Relaxed structures from a DFT study of Co on Mg's site in MgO (Fm-3m)

They can include metastable forms and reference structures, such as a clean host or a free molecule. Learned potentials proposed many of the starting structures, and made any amorphous part.

A periodic cell (CoMg79O80, charge -1, atomic moments summing to 2 μB), relaxed in r2SCAN:
160
Lattice="-4.204 8.408 8.408 -8.408 8.408 -4.204 -4.204 -8.408 8.408" pbc="T T T"
O -4.204 4.204 -2.102
Mg -8.409 6.334 -2.131
O -6.306 6.305 -2.102
O -8.41 8.408 -1.992
Co 0 0 0
O -4.216 2.111 -0.002
Mg -2.073 2.074 -0.001
Mg -8.41 4.207 -0.002
O -6.307 4.206 0
Mg -4.202 4.201 -0.002
Mg -10.506 6.31 -0.004
O -8.41 6.297 0.012
Mg -6.313 6.31 -0.005
Mg -8.41 8.408 0.017
Mg -10.506 10.506 -0.004
Mg -6.306 0 2.102
O -4.216 0 2.109
Mg -2.074 0 2.071
O -10.51 2.103 2.102
Mg -8.413 2.098 2.108
O -6.306 2.104 2.102
Mg -4.199 2.098 2.095
O -2.102 2.103 2.102
Mg -10.514 4.2 2.106
O -8.408 4.202 2.103
Mg -6.306 4.204 2.102
O -4.204 4.202 2.101
O -10.51 6.307 2.104
Mg -8.408 6.302 2.104
O -6.306 6.304 2.102
Mg -10.513 8.408 2.101
O -8.411 8.408 2.105
Mg -6.306 8.408 2.102
O -10.51 10.509 2.104
Mg -8.408 10.514 2.104
Mg -10.514 12.616 2.106
O -2.102 -4.204 4.204
Mg -6.304 -2.106 4.204
O -4.204 -2.102 4.201
O -10.399 0 4.205
Mg -8.391 0 4.206
O -6.303 0 4.207
Mg -4.2 0 4.197
O -2.113 0 4.214
Mg -10.539 2.074 4.204
O -8.396 2.111 4.206
Mg -6.304 2.106 4.204
O -4.204 2.102 4.201
O -10.501 4.217 4.204
Mg -8.41 4.201 4.206
O -6.305 4.206 4.204
Mg -4.202 4.207 4.206
O -2.102 4.204 4.204
Mg -10.505 6.307 4.205
O -8.405 6.306 4.204
Mg -6.3 6.31 4.209
O -4.202 6.297 4.192
O -10.511 8.408 4.201
Mg -8.401 8.408 4.208
O -6.313 8.408 4.192
Mg -10.505 10.509 4.205
O -8.405 10.51 4.204
O -10.501 12.599 4.204
Mg -6.302 -4.208 6.31
O -4.204 -4.191 6.297
Mg -8.412 -2.099 6.302
O -6.304 -2.101 6.306
Mg -4.203 -2.101 6.301
Mg -10.541 0 6.278
O -8.398 0 6.316
Mg -6.307 0 6.309
O -4.207 0 6.307
Mg -12.613 2.074 6.277
O -10.51 2.103 6.306
Mg -8.412 2.098 6.302
O -6.304 2.1 6.306
Mg -4.203 2.101 6.301
O -12.612 4.217 6.315
Mg -10.514 4.2 6.301
O -8.408 4.204 6.306
Mg -6.302 4.208 6.311
O -4.204 4.191 6.297
Mg -12.613 6.307 6.311
O -10.512 6.307 6.306
Mg -8.404 6.31 6.31
O -6.306 6.305 6.306
Mg -4.203 6.334 6.335
O -12.609 8.408 6.305
Mg -10.509 8.408 6.303
O -8.418 8.408 6.296
Mg -6.275 8.408 6.334
Mg -12.613 10.509 6.311
O -10.512 10.508 6.306
Mg -8.404 10.506 6.31
O -12.612 12.599 6.315
Mg -10.514 12.616 6.302
O -4.204 -6.194 8.408
O -6.315 -4.191 8.408
Mg -4.204 -4.185 8.408
O -8.411 -2.102 8.408
Mg -6.311 -2.101 8.407
O -4.204 -2.096 8.408
O -10.503 0 8.42
Mg -8.415 0 8.404
O -6.305 0 8.411
Mg -4.204 0 8.408
O -12.614 2.111 8.42
Mg -10.517 2.098 8.403
O -8.411 2.102 8.408
Mg -6.311 2.101 8.407
O -4.204 2.096 8.408
Mg -12.614 4.201 8.406
O -10.511 4.202 8.408
Mg -8.406 4.207 8.406
O -6.315 4.191 8.408
Mg -4.204 4.185 8.408
O -4.204 6.194 8.408
O -12.612 6.306 8.411
Mg -10.512 6.302 8.408
O -8.42 6.297 8.406
Mg -6.277 6.334 8.408
O -14.703 8.408 8.398
Mg -12.616 8.408 8.415
O -10.513 8.408 8.405
Mg -8.425 8.408 8.407
O -6.417 8.408 8.407
O -12.612 10.51 8.411
Mg -10.512 10.514 8.408
Mg -6.301 -4.208 10.506
Mg -8.408 -2.106 10.508
O -6.306 -2.101 10.508
O -8.405 0 10.507
Mg -6.303 0 10.511
O -10.51 2.104 10.51
Mg -8.408 2.106 10.508
O -6.306 2.1 10.508
O -12.612 4.206 10.511
Mg -10.51 4.204 10.51
O -8.408 4.206 10.509
Mg -6.301 4.207 10.506
O -14.714 6.305 10.51
Mg -12.617 6.31 10.517
O -10.51 6.304 10.51
Mg -8.403 6.31 10.504
O -6.306 6.305 10.51
Mg -14.742 8.408 10.541
O -12.6 8.408 10.503
Mg -6.31 -2.098 12.616
Mg -8.406 0 12.595
Mg -10.503 2.098 12.617
O -8.406 2.111 12.6
Mg -6.31 2.098 12.616
Mg -12.614 4.207 12.614
O -10.509 4.202 12.612
Mg -8.406 4.201 12.614
Mg -14.743 6.334 12.613
O -12.6 6.297 12.614
O -8.406 0 14.604
O -10.51 2.103 14.714
Mg -8.407 2.074 14.743

A periodic cell (CoMg79O80, atomic moments summing to 3 μB), relaxed in r2SCAN:
160
Lattice="-4.204 8.408 8.408 -8.408 8.408 -4.204 -4.204 -8.408 8.408" pbc="T T T"
O -4.204 4.204 -2.102
Mg -8.411 6.321 -2.098
O -6.312 6.305 -2.105
O -8.406 8.407 -2.032
Co 0 0 0
O -4.203 2.1 -0.001
Mg -2.105 2.102 0
Mg -8.409 4.205 0.001
O -6.306 4.203 0
Mg -4.205 4.203 -0.001
Mg -10.508 6.307 0.002
O -8.408 6.302 0.008
Mg -6.307 6.306 0.001
O -10.512 8.409 0.007
Mg -8.408 8.407 0.019
Mg -10.509 10.509 0.001
Mg -6.306 0 2.102
O -4.199 0 2.1
Mg -2.085 -0.004 2.104
O -10.51 2.105 2.104
Mg -8.409 2.101 2.102
O -6.305 2.101 2.102
Mg -4.201 2.1 2.102
O -2.098 2.098 2.099
Mg -10.512 4.207 2.101
O -8.409 4.202 2.105
Mg -6.306 4.204 2.102
O -4.203 4.201 2.099
O -10.51 6.308 2.105
Mg -8.408 6.304 2.103
O -6.306 6.305 2.103
Mg -10.511 8.411 2.105
O -8.409 8.409 2.106
Mg -6.306 8.408 2.102
O -10.51 10.514 2.105
Mg -8.407 10.513 2.104
Mg -10.511 12.615 2.101
O -2.102 -4.204 4.204
Mg -6.306 -2.102 4.203
O -4.204 -2.103 4.204
O -10.507 -0.001 4.205
Mg -8.399 0 4.204
O -6.302 0 4.203
Mg -4.2 0 4.204
Mg -10.51 2.102 4.202
O -8.411 2.1 4.205
Mg -6.307 2.103 4.203
O -4.205 2.103 4.204
O -10.51 4.2 4.205
Mg -8.407 4.204 4.205
O -6.306 4.204 4.204
Mg -4.203 4.206 4.202
O -2.102 4.204 4.204
Mg -10.511 6.305 4.206
O -8.409 6.305 4.204
Mg -6.305 6.307 4.205
O -4.204 6.303 4.196
O -10.508 8.408 4.206
Mg -8.405 8.408 4.205
O -6.309 8.408 4.198
Mg -10.511 10.511 4.206
O -8.409 10.512 4.204
O -10.51 12.615 4.205
O -12.61 14.711 4.203
Mg -6.305 -4.203 6.305
O -4.205 -4.207 6.305
Mg -8.412 -2.101 6.307
O -6.308 -2.101 6.304
Mg -4.204 -2.101 6.307
Mg -10.524 -0.001 6.309
O -8.409 0 6.305
Mg -6.304 0.001 6.306
O -4.203 0.001 6.306
Mg -12.612 2.086 6.311
O -10.512 2.101 6.3
Mg -8.41 2.101 6.307
O -6.307 2.103 6.304
Mg -4.203 2.104 6.307
O -12.612 4.199 6.307
Mg -10.511 4.203 6.307
O -8.408 4.204 6.306
Mg -6.305 4.205 6.305
O -4.204 4.209 6.305
Mg -12.613 6.304 6.305
O -10.509 6.305 6.308
Mg -8.406 6.307 6.305
O -6.304 6.307 6.311
Mg -4.204 6.322 6.301
O -12.613 8.407 6.306
Mg -10.513 8.407 6.306
O -8.407 8.408 6.307
Mg -6.293 8.409 6.303
Mg -12.612 10.51 6.305
O -10.508 10.509 6.308
Mg -8.404 10.509 6.305
O -12.611 12.615 6.306
Mg -10.511 12.611 6.307
O -4.206 -6.303 8.409
O -6.306 -4.207 8.407
Mg -4.204 -4.196 8.408
O -8.407 -2.104 8.408
Mg -6.305 -2.103 8.406
O -4.204 -2.1 8.408
O -10.507 0 8.415
Mg -8.411 0 8.407
O -6.308 0 8.406
Mg -4.204 0 8.408
O -12.612 2.105 8.416
Mg -10.511 2.101 8.407
O -8.407 2.103 8.408
Mg -6.305 2.103 8.406
O -4.204 2.1 8.408
Mg -12.613 4.202 8.409
O -10.511 4.204 8.408
Mg -8.409 4.204 8.407
O -6.306 4.208 8.407
Mg -4.204 4.196 8.408
O -12.611 6.305 8.408
Mg -10.509 6.305 8.409
O -8.405 6.308 8.407
Mg -6.307 6.307 8.41
Mg -12.616 8.408 8.408
O -10.514 8.408 8.409
Mg -8.417 8.408 8.408
O -6.309 8.409 8.407
O -12.612 10.511 8.407
Mg -10.51 10.51 8.409
Mg -6.305 -4.207 10.511
Mg -8.409 -2.105 10.508
O -6.307 -2.106 10.507
O -8.408 -0.001 10.506
Mg -6.305 -0.003 10.507
O -10.51 2.103 10.509
Mg -8.408 2.104 10.508
O -6.306 2.1 10.507
O -12.613 4.207 10.513
Mg -10.51 4.204 10.51
O -8.407 4.206 10.507
Mg -6.304 4.201 10.51
O -14.718 6.31 10.513
Mg -12.615 6.308 10.51
O -10.511 6.307 10.51
Mg -8.407 6.307 10.51
O -6.306 6.303 10.508
Mg -14.732 8.412 10.508
O -12.617 8.408 10.512
Mg -6.307 -2.101 12.611
Mg -8.408 0.001 12.593
O -6.304 0 12.605
Mg -10.509 2.101 12.611
O -8.408 2.106 12.604
Mg -6.308 2.101 12.61
Mg -12.611 4.205 12.613
O -10.51 4.205 12.612
Mg -8.407 4.203 12.61
Mg -14.711 6.306 12.612
O -12.613 6.308 12.613
O -8.41 0.001 14.644
O -10.504 2.103 14.717
Mg -8.405 2.088 14.71

A periodic cell (CoMg38O39, charge +2, net moment 1 μB), relaxed in HSE06:
78
Lattice="-6.306 4.204 6.306 -6.306 -6.306 4.204 6.306 4.204 6.306" pbc="T T T"
O -0.003 -0.005 1.899
O -2.098 -2.1 2.088
Mg -2.12 -0.004 2.108
Mg -4.189 -4.192 4.192
O -4.225 -2.115 4.197
Mg -2.112 -2.106 4.189
Mg -4.202 0.001 4.196
O -2.087 -0.005 4.184
O -4.211 2.105 4.203
Mg -2.106 2.099 4.195
O -0.002 2.075 4.188
Mg 2.103 2.098 4.193
Mg -0.005 0 4.264
Mg -6.315 -4.199 6.313
O -4.219 -4.217 6.287
O -6.308 -2.134 6.28
Mg -4.201 -2.111 6.297
O -2.085 -2.104 6.308
Mg -6.307 -0.063 6.301
O -4.222 0.006 6.295
Mg -2.11 -0.003 6.303
O -0.002 -0.021 6.324
Mg -4.191 2.085 6.298
O -2.115 2.115 6.3
Mg -0.004 2.096 6.306
O 2.108 2.116 6.299
O -6.308 2.28 6.298
O -8.423 -2.107 8.417
Mg -6.31 -2.111 8.393
O -4.196 -2.108 8.417
Mg -2.122 -2.103 8.383
Mg -8.414 -0.004 8.398
O -6.31 0.006 8.376
Mg -4.205 -0.005 8.4
O -2.1 -0.008 8.406
Mg -0.004 0.011 8.39
Mg -6.308 2.085 8.408
O -4.213 2.102 8.392
Mg -2.108 2.1 8.4
O -0.003 2.09 8.422
Mg 2.102 2.098 8.399
Mg -4.19 4.197 8.415
O -2.116 4.204 8.38
Mg -0.002 4.207 8.404
O 2.112 4.202 8.383
O -10.709 -2.106 10.5
Mg -8.346 -2.107 10.5
O -6.31 -2.105 10.501
Mg -4.274 -2.104 10.502
O -1.914 -2.103 10.501
O -0.003 -0.192 10.5
O -8.419 -0.021 10.499
Mg -6.307 0 10.493
O -4.196 -0.019 10.499
Mg -2.12 0.011 10.5
O -6.31 2.116 10.474
Mg -4.202 2.099 10.494
O -2.089 2.089 10.505
Mg -0.004 2.154 10.498
O -4.228 4.2 10.492
Mg -2.112 4.205 10.5
O -0.004 4.226 10.518
O -2.095 6.311 10.512
Mg 0.002 6.294 10.485
Mg -6.308 2.095 12.535
Mg -8.416 -0.003 12.604
O -6.312 0.02 12.611
Mg -4.207 -0.004 12.604
O -2.102 -0.011 12.595
O -4.225 2.1 12.613
Mg -2.109 2.093 12.604
Mg -4.199 4.201 12.611
O -2.086 4.21 12.6
Mg -2.122 6.288 12.608
Co -0.006 8.399 12.605
Mg -4.191 2.097 14.69
O -4.214 4.193 14.712
O -6.309 2.101 14.901

A periodic cell (CoMg38O39, charge +1), relaxed in HSE06:
78
Lattice="-6.306 4.204 6.306 -6.306 -6.306 4.204 6.306 4.204 6.306" pbc="T T T"
O 0.001 -0.002 1.969
O -2.098 -2.1 2.094
Mg -2.103 -0.002 2.099
Mg -4.201 -4.204 4.2
O -4.216 -2.11 4.201
Mg -2.105 -2.106 4.196
Mg -4.199 0.003 4.198
O -2.088 -0.004 4.193
Mg 0.001 -0.001 4.229
O -4.206 2.105 4.203
Mg -2.102 2.099 4.198
O 0.001 2.084 4.194
Mg 2.105 2.099 4.199
Mg -6.305 -4.206 6.304
O -4.207 -4.21 6.298
O -6.305 -2.118 6.29
Mg -4.199 -2.108 6.303
O -2.088 -2.102 6.309
Mg -6.305 -0.027 6.302
O -4.215 0.005 6.299
Mg -2.105 0 6.306
O 0.001 -0.013 6.316
Mg -4.2 2.098 6.301
O -2.108 2.112 6.303
Mg 0.001 2.097 6.307
O 2.11 2.112 6.303
O -6.305 2.227 6.301
O 4.332 4.202 6.301
O -8.414 -2.105 8.415
Mg -6.305 -2.11 8.4
O -4.196 -2.106 8.415
Mg -2.103 -2.103 8.402
Mg -8.409 0 8.402
O -6.305 0.003 8.386
Mg -4.201 -0.001 8.402
O -2.097 -0.006 8.408
Mg 0.001 0 8.404
Mg -6.305 2.098 8.403
O -4.207 2.104 8.399
Mg -2.103 2.099 8.405
O 0.001 2.095 8.421
Mg 2.105 2.099 8.405
Mg -4.201 4.201 8.406
O -2.108 4.203 8.392
Mg 0.001 4.208 8.406
O 2.111 4.203 8.392
O -10.636 -2.104 10.505
Mg -8.38 -2.104 10.506
O -6.306 -2.104 10.505
Mg -4.233 -2.104 10.505
O 0.001 -0.13 10.506
O -8.414 -0.014 10.504
Mg -6.305 0.001 10.5
O -4.196 -0.013 10.504
Mg -2.103 -0.001 10.506
O -6.305 2.111 10.491
Mg -4.198 2.098 10.501
O -2.088 2.093 10.507
Mg 0.001 2.129 10.505
O -4.216 4.2 10.499
Mg -2.105 4.206 10.504
O 0.001 4.217 10.516
O -2.097 6.309 10.509
Mg 0.002 6.305 10.503
Mg -8.409 -0.001 12.608
O -6.305 0.014 12.613
Mg -4.201 -0.001 12.608
O -2.097 -0.007 12.604
Mg -6.305 2.099 12.582
O -4.215 2.102 12.614
Mg -2.105 2.096 12.608
Mg -4.198 4.204 12.612
O -2.088 4.209 12.606
Mg -2.103 6.302 12.607
Co 0 8.406 12.608
Mg -4.201 2.101 14.707
O -4.207 4.199 14.714
O -6.305 2.1 14.837

A periodic cell (CoMg38O39, net moment 3 μB), relaxed in HSE06:
78
Lattice="-6.306 4.204 6.306 -6.306 -6.306 4.204 6.306 4.204 6.306" pbc="T T T"
O -2.101 -2.105 2.095
Mg -2.098 -0.004 2.095
O 0.002 -0.003 2.12
Mg -4.204 -4.208 4.199
O -4.199 -2.103 4.199
Mg -2.099 -2.104 4.198
Mg -4.202 -0.002 4.2
O -2.102 -0.001 4.199
Mg 0.001 -0.001 4.209
O -4.205 2.101 4.201
Mg -2.1 2.1 4.202
O 0.002 2.1 4.202
Mg 2.103 2.099 4.2
Mg -6.303 -4.208 6.303
O -4.205 -4.206 6.299
O -6.304 -2.103 6.302
Mg -4.201 -2.103 6.302
O -2.101 -2.104 6.301
Mg -6.306 -0.007 6.304
O -4.201 -0.003 6.302
Mg -2.101 -0.002 6.303
O 0 -0.002 6.302
O -6.304 2.08 6.301
Mg -4.2 2.101 6.303
O -2.098 2.1 6.304
Mg 0.002 2.099 6.303
O 2.102 2.099 6.302
Mg 2.094 4.202 6.302
O -8.409 -2.105 8.403
Mg -6.306 -2.105 8.403
O -4.203 -2.106 8.404
Mg -2.099 -2.104 8.406
Mg -8.405 -0.004 8.404
O -6.303 -0.004 8.406
Mg -4.2 -0.004 8.403
O -2.097 -0.002 8.406
Mg 0.004 -0.003 8.406
Mg -6.307 2.102 8.402
O -4.207 2.1 8.401
Mg -2.104 2.102 8.404
O -0.001 2.102 8.401
Mg 2.101 2.102 8.403
Mg -4.205 4.203 8.401
O -2.101 4.204 8.403
Mg 0.002 4.204 8.404
O 2.105 4.204 8.404
O -10.486 -2.103 10.506
Mg -8.397 -2.103 10.505
O -6.305 -2.104 10.506
O -2.124 -2.104 10.505
O -8.406 -0.001 10.505
Mg -6.306 -0.001 10.504
O -4.207 -0.002 10.503
Mg -2.103 -0.003 10.504
O 0 0.018 10.506
O -6.304 2.1 10.505
Mg -4.202 2.1 10.504
O -2.103 2.101 10.505
Mg 0.002 2.105 10.503
O -4.203 4.202 10.506
Mg -2.103 4.201 10.505
O 0.001 4.201 10.505
O -2.099 6.304 10.508
Mg 0 6.306 10.504
Mg -8.407 -0.001 12.607
O -6.306 -0.002 12.605
Mg -4.204 -0.002 12.606
O -2.099 -0.003 12.606
Mg -6.305 2.1 12.598
O -4.202 2.1 12.608
Mg -2.102 2.1 12.607
Mg -4.205 4.202 12.609
O -2.105 4.201 12.608
Mg -2.1 6.307 12.608
O -6.306 2.102 14.687
Mg -4.206 2.102 14.712
O -4.203 4.203 14.712
Co -6.305 2.1 16.812

A periodic cell (CoMg38O39, charge -1, net moment 2 μB), relaxed in HSE06:
78
Lattice="-6.306 4.204 6.306 -6.306 -6.306 4.204 6.306 4.204 6.306" pbc="T T T"
O -2.102 -2.102 2.095
Mg -2.076 -0.001 2.072
O 0.001 -0.001 2.209
Mg -4.231 -4.231 4.199
O -4.193 -2.094 4.196
Mg -2.101 -2.101 4.194
Mg -4.201 0.005 4.203
O -2.109 0.001 4.209
Mg 0.001 0.001 4.219
O -4.203 2.103 4.2
Mg -2.1 2.1 4.202
O 0.001 2.108 4.209
Mg 2.102 2.1 4.202
Mg -6.304 -4.234 6.274
O -4.201 -4.209 6.301
O -6.306 -2.1 6.306
Mg -4.201 -2.11 6.298
O -2.11 -2.107 6.293
Mg -6.305 -0.02 6.304
O -4.194 -0.011 6.305
Mg -2.103 -0.004 6.308
O 0.002 0.002 6.298
O -6.305 1.99 6.302
Mg -4.229 2.127 6.302
O -2.093 2.091 6.304
Mg 0.001 2.093 6.309
O 2.094 2.092 6.304
Mg -2.08 4.202 6.302
O 4.093 4.202 6.302
O -8.4 -2.106 8.395
Mg -6.306 -2.111 8.396
O -4.212 -2.107 8.394
Mg -2.076 -2.104 8.43
Mg -8.404 -0.003 8.403
O -6.303 -0.011 8.411
Mg -4.203 -0.004 8.403
O -2.1 -0.003 8.406
Mg 0.003 -0.03 8.431
Mg -6.306 2.128 8.376
O -4.203 2.101 8.4
Mg -2.1 2.102 8.404
O 0 2.11 8.396
Mg 2.101 2.101 8.404
Mg -4.229 4.202 8.378
O -2.093 4.205 8.413
Mg 0 4.21 8.41
O 2.094 4.204 8.413
O -10.396 -2.103 10.506
O -6.304 -2.104 10.505
Mg -4.223 -2.104 10.506
O -8.401 0.007 10.502
Mg -6.307 0.005 10.498
O -4.214 0.007 10.503
Mg -2.077 -0.028 10.505
O -0.001 0.109 10.505
O -6.303 2.096 10.509
Mg -4.198 2.103 10.499
O -2.107 2.109 10.502
Mg 0.003 2.119 10.503
O -4.195 4.205 10.515
Mg -2.103 4.208 10.509
O 0.001 4.198 10.501
O -2.102 6.307 10.506
Mg 0.001 6.332 10.533
Mg -8.404 -0.001 12.605
O -6.303 -0.01 12.598
Mg -4.203 -0.001 12.606
O -2.1 -0.004 12.607
Mg -6.306 2.097 12.588
O -4.196 2.097 12.598
Mg -2.104 2.094 12.604
Mg -4.2 4.199 12.614
O -2.109 4.193 12.611
Mg -2.075 6.33 12.608
O -6.306 2.099 14.598
Mg -4.229 2.099 14.735
O -4.201 4.201 14.713
Co -6.305 2.1 16.812

A periodic cell (CoMg38O39, charge +1, net moment 4 μB), relaxed in HSE06:
78
Lattice="-6.306 4.204 6.306 -6.306 -6.306 4.204 6.306 4.204 6.306" pbc="T T T"
O -2.097 -2.1 2.094
Mg -2.105 -0.001 2.123
O 0.001 -0.002 2.06
Mg -4.199 -4.181 4.199
O -4.208 -2.104 4.199
Mg -2.101 -2.105 4.199
Mg -4.203 -0.002 4.199
O -2.096 -0.001 4.2
Mg 0.001 0 4.221
O -4.207 2.104 4.204
Mg -2.102 2.102 4.202
O 0.001 2.096 4.2
Mg 2.104 2.102 4.202
Mg -6.305 -4.197 6.313
O -4.207 -4.21 6.297
O -6.305 -2.111 6.3
Mg -4.202 -2.104 6.302
O -2.096 -2.105 6.301
Mg -6.305 -0.023 6.303
O -4.208 -0.002 6.303
Mg -2.102 -0.001 6.302
O 0.001 -0.003 6.309
O -6.305 2.137 6.301
Mg -4.198 2.075 6.302
O -2.114 2.113 6.303
Mg 0.001 2.1 6.303
O 2.116 2.113 6.303
O -8.42 -2.105 8.416
Mg -6.305 -2.106 8.404
O -4.19 -2.106 8.416
Mg -2.105 -2.105 8.379
Mg -8.408 -0.004 8.405
O -6.305 -0.003 8.399
Mg -4.201 -0.004 8.405
O -2.097 -0.006 8.407
Mg 0.001 0.01 8.395
Mg -6.305 2.088 8.413
O -4.207 2.104 8.4
Mg -2.103 2.102 8.402
O 0.001 2.101 8.408
Mg 2.104 2.102 8.402
Mg -4.198 4.203 8.429
O -2.114 4.204 8.391
Mg 0.001 4.204 8.403
O 2.116 4.204 8.391
O -10.632 -2.104 10.506
Mg -8.378 -2.104 10.506
O -6.305 -2.104 10.506
Mg -4.232 -2.104 10.506
O -1.978 -2.104 10.506
O -8.42 -0.015 10.504
Mg -6.305 -0.002 10.504
O -4.19 -0.015 10.504
Mg -2.105 0.023 10.505
O 0.001 -0.039 10.506
O -6.305 2.102 10.498
Mg -4.202 2.1 10.505
O -2.096 2.1 10.505
Mg 0.001 2.122 10.504
O -4.208 4.203 10.506
Mg -2.101 4.202 10.505
O 0.001 4.21 10.507
O -2.097 6.308 10.51
Mg 0.001 6.295 10.494
Mg -8.408 -0.003 12.605
O -6.305 0.002 12.607
Mg -4.202 -0.003 12.605
O -2.097 -0.006 12.603
Mg -6.305 2.098 12.586
O -4.208 2.099 12.607
Mg -2.101 2.1 12.608
Mg -4.203 4.203 12.608
O -2.096 4.202 12.609
Mg -2.105 6.279 12.608
O -6.305 2.1 14.747
Mg -4.199 2.099 14.684
O -4.207 4.198 14.713
Co -6.305 2.1 16.812

A periodic cell (CoMg38O39, charge +3, net moment 2 μB), relaxed in DD-RSH-CAM:
78
Lattice="-6.306 4.204 6.306 -6.306 -6.306 4.204 6.306 4.204 6.306" pbc="T T T"
O -2.093 -2.085 2.074
O 0.011 0.012 2.062
Mg -2.125 -0.002 2.193
Mg -4.139 -4.172 4.198
O -4.22 -2.11 4.197
Mg -2.115 -2.106 4.185
Mg -4.2 0.006 4.213
O -2.094 -0.007 4.212
Mg 0.012 0.009 4.23
O -4.216 2.112 4.213
Mg -2.095 2.095 4.208
O -0.002 2.083 4.212
Mg 2.095 2.092 4.206
O -6.359 2.409 6.247
O -4.208 -4.21 6.296
O -6.306 -2.137 6.281
Mg -4.212 -2.12 6.285
O -2.081 -2.108 6.3
Mg -6.305 -0.113 6.31
O 0.001 -0.055 6.338
O -4.233 0.011 6.303
Mg -2.102 -0.009 6.305
Mg -4.143 2.085 6.298
O -2.098 2.098 6.308
Mg -0.017 2.089 6.303
O 2.096 2.115 6.307
Mg -2.068 4.205 6.311
Mg 1.931 4.188 6.302
O 4.293 4.184 6.29
Mg -6.301 -4.181 6.361
Co -6.159 4.274 6.441
Mg -2.196 -2.11 8.315
O -8.397 -2.11 8.401
Mg -6.323 -2.116 8.4
O -4.212 -2.109 8.425
Mg -8.399 0.002 8.4
O -6.306 0.016 8.365
Mg -4.21 0.001 8.396
O -2.084 -0.03 8.421
Mg 0.002 0.082 8.388
Mg -6.309 2.09 8.439
O -4.215 2.11 8.385
Mg -2.104 2.109 8.398
O -0.002 2.101 8.429
Mg 2.104 2.108 8.402
O -2.095 4.207 8.41
Mg -0.016 4.203 8.405
O 2.114 4.205 8.375
Mg -4.146 4.21 8.458
O -10.539 -2.093 10.513
O -6.34 -2.102 10.506
O 0 -0.184 10.499
O -8.402 0 10.496
Mg -6.321 -0.007 10.481
O -4.18 -0.044 10.494
Mg -2.122 0.079 10.501
O -6.298 2.103 10.464
Mg -4.191 2.104 10.487
O -2.083 2.095 10.507
Mg 0.009 2.176 10.501
O -4.206 4.196 10.519
Mg -2.109 4.205 10.512
O 0.003 4.223 10.531
Mg -0.004 6.239 10.451
O -2.096 6.326 10.518
Mg -6.304 2.076 12.436
Mg -8.408 -0.007 12.603
O -6.305 0.019 12.606
Mg -4.199 -0.009 12.602
O -2.09 -0.025 12.587
O -4.23 2.088 12.619
Mg -2.102 2.086 12.603
Mg -4.211 4.182 12.618
O -2.079 4.204 12.608
Mg -2.163 6.231 12.602
Mg -4.101 2.093 14.687
O -4.219 4.182 14.719
O -6.315 2.08 14.804

A periodic cell (CoMg38O39, net moment 3 μB), relaxed in DD-RSH-CAM:
78
Lattice="-6.306 4.204 6.306 -6.306 -6.306 4.204 6.306 4.204 6.306" pbc="T T T"
O -2.102 -2.105 2.096
Mg -2.1 -0.003 2.097
O 0.003 -0.004 2.124
Mg -4.201 -4.205 4.198
O -4.198 -2.102 4.199
Mg -2.098 -2.103 4.199
Mg -4.203 -0.003 4.2
O -2.103 -0.001 4.199
Mg 0.001 -0.001 4.208
O -4.205 2.1 4.202
Mg -2.099 2.1 4.202
O 0.002 2.102 4.202
Mg 2.102 2.1 4.2
Mg -6.303 -4.205 6.305
O -4.205 -4.205 6.298
O -6.305 -2.102 6.302
Mg -4.201 -2.102 6.302
O -2.102 -2.104 6.301
Mg -6.306 -0.006 6.305
O -4.2 -0.003 6.302
Mg -2.101 -0.002 6.302
O 0 -0.001 6.3
O -6.305 2.078 6.303
Mg -4.197 2.099 6.304
O -2.096 2.099 6.304
Mg 0.003 2.099 6.302
O 2.101 2.098 6.302
Mg 2.094 4.202 6.302
O -8.408 -2.106 8.402
Mg -6.306 -2.104 8.403
O -4.204 -2.106 8.403
Mg -2.102 -2.105 8.403
Mg -8.404 -0.005 8.404
O -6.302 -0.004 8.408
Mg -4.2 -0.005 8.403
O -2.096 -0.002 8.405
Mg 0.004 0 8.401
Mg -6.308 2.098 8.406
O -4.208 2.1 8.402
Mg -2.104 2.103 8.404
O -0.002 2.102 8.4
Mg 2.1 2.103 8.402
Mg -4.202 4.203 8.404
O -2.1 4.204 8.404
Mg 0.002 4.203 8.404
O 2.104 4.204 8.405
O -10.482 -2.103 10.507
Mg -8.398 -2.103 10.505
O -6.305 -2.104 10.506
O -2.128 -2.105 10.504
O -8.405 0 10.505
Mg -6.307 -0.001 10.505
O -4.208 -0.001 10.503
Mg -2.107 0 10.503
O 0.001 0.02 10.505
O -6.303 2.099 10.507
Mg -4.203 2.1 10.505
O -2.103 2.101 10.505
Mg 0.002 2.104 10.502
O -4.202 4.203 10.506
Mg -2.102 4.2 10.505
O 0.001 4.2 10.505
O -2.099 6.303 10.509
Mg 0 6.304 10.502
Mg -8.406 -0.001 12.607
O -6.306 -0.004 12.605
Mg -4.205 -0.002 12.605
O -2.099 -0.002 12.606
Mg -6.305 2.099 12.599
O -4.201 2.099 12.608
Mg -2.101 2.101 12.607
Mg -4.205 4.202 12.608
O -2.106 4.201 12.608
Mg -2.103 6.304 12.609
O -6.307 2.103 14.683
Mg -4.204 2.102 14.71
O -4.202 4.203 14.711
Co -6.305 2.1 16.812
